Crystal record: SnZn6S7 (R3m)

SnZn6S7 was modelled from CdZn6S7 (R3m; itself made from ZnS by substitution) by replacing Cd by Hg, then replacing Hg by Sn.

r2SCAN: meta-GGA DFT (VASP), gave the structure
HSE06: hybrid DFT (VASP), at the r2SCAN geometry
PBEsol: plane-wave DFT (VASP), relaxed for itself

Computing times, on virtual CPUs of a shared Intel Xeon server
Method | k-points | One run
r2SCAN (VASP) | 7×7×7 | 5.5 min on 16 CPUs
PBEsol (VASP) | 7×7×7 | 2.6 min on 4 CPUs
HSE06 (VASP) | 4×4×4 | 51 min on 16 CPUs
One run is the wall time to compute the 14-atom cell from scratch, at fixed geometry with those k-points, plus any analysis of its bands, orbitals and charges, which differs between methods.

A machine-learned potential finds that this structure, once disturbed, distorts and gains at least 30 meV per atom. The formation energy's elemental references include the S8 molecule. Optical values are for the mean permittivity over polarisations, from direct transitions, broadened by 0.1 eV or more, and lack excitons, local fields and phonons. They have a k-mesh of their own (10×10×10), which can leave them a few per cent off. For HSE06 they come from the transitions of r2SCAN, all moved by the difference between the direct gaps, which can jump by a few tenths of an eV where that gap changes its k-point or its bands. The onset of absorption is not the band gap. In tests on known crystals, it was typically 23% too low in PBEsol and 8% too low in r2SCAN, but 9% too high with the hybrid HSE06.

data_SnZn6S7
_symmetry_space_group_name_H-M 'R3m'
_symmetry_Int_Tables_number 160
_cell_length_a 3.825
_cell_length_b 3.825
_cell_length_c 69.579
_cell_angle_alpha 90
_cell_angle_beta 90
_cell_angle_gamma 120
loop_
_atom_site_label
_atom_site_fract_x
_atom_site_fract_y
_atom_site_fract_z
S1 0 0 0.0445
S2 0 0 0.7561
S3 0 0 0.4672
S4 0 0 0.1785
S5 0 0 0.8897
S6 0 0 0.6009
S7 0 0 0.312
Zn1 0 0 0.7221
Zn2 0 0 0.4332
Zn3 0 0 0.1444
Zn4 0 0 0.8557
Zn5 0 0 0.5669
Zn6 0 0 0.278
Sn1 0 0 0.0008

At 0 K, the machine-learned potential PET-OMat-S finds a vibration that is very soft or unstable.

Band gap (eV): r2SCAN gives 0.38, HSE06 gives 0.90, PBEsol gives 0.24
Formation energy (eV/atom): r2SCAN gives −0.841, PBEsol gives −0.700
Volume per atom (Å³): r2SCAN gives 20.99, PBEsol gives 20.60
Onset of strong absorption (10 per μm), in eV: r2SCAN gives 3.19, HSE06 gives 3.53, PBEsol gives 2.78

In r2SCAN the gap is indirect; the valence edge is mainly S p; the conduction edge is mainly Sn p and S p. rMGGAC in the program VASP has no result, as it failed a test of convergence.